Relaxed structures: CdZn3S3Se

In CdZn3S3Se, a fraction x of the Zn atoms was replaced by Hg. Every composition used one cell of 16 atoms with 6 of these sites, and the atoms and the lattice relaxed.

CdZn3S3Se (P1), relaxed in PBEsol (VASP):
16
Lattice="7.2497 -1.9563 0.025 4.106 1.9561 6.034 0.0001 -7.8251 0.0001" pbc="T T T"
Zn 3.403 -5.87 0.614
Zn 3.403 -1.958 0.614
Zn 6.681 -7.825 0.993
Zn 6.681 -3.912 0.993
S 5.498 -5.868 1.674
S 5.498 -1.956 1.674
S 1.539 -5.869 1.973
S 1.539 -1.957 1.973
Cd 9.09 -5.869 3.495
Cd 9.09 -1.957 3.495
Zn 5.131 -5.868 4.019
Zn 5.131 -1.955 4.019
S 4.017 -3.912 4.691
S 4.017 0.001 4.691
Se 7.226 -5.87 5.264
Se 7.226 -1.957 5.264

CdHg3S3Se (P1), relaxed in PBEsol (VASP):
16
Lattice="7.765 -2.099 -0.0133 4.3648 2.0994 6.4196 -0.0003 -8.3972 0.0001" pbc="T T T"
Hg 3.644 -6.298 0.613
Hg 3.644 -2.099 0.613
Hg 7.211 -8.396 1.05
Hg 7.211 -4.198 1.05
S 5.921 -6.297 1.753
S 5.921 -2.099 1.753
S 1.714 -6.298 2.277
S 1.714 -2.1 2.277
Cd 9.685 -6.298 3.666
Cd 9.686 -2.1 3.666
Hg 5.411 -6.297 4.263
Hg 5.411 -2.099 4.263
S 4.128 -4.198 4.94
S 4.128 0.001 4.94
Se 7.771 -6.298 5.462
Se 7.771 -2.099 5.462
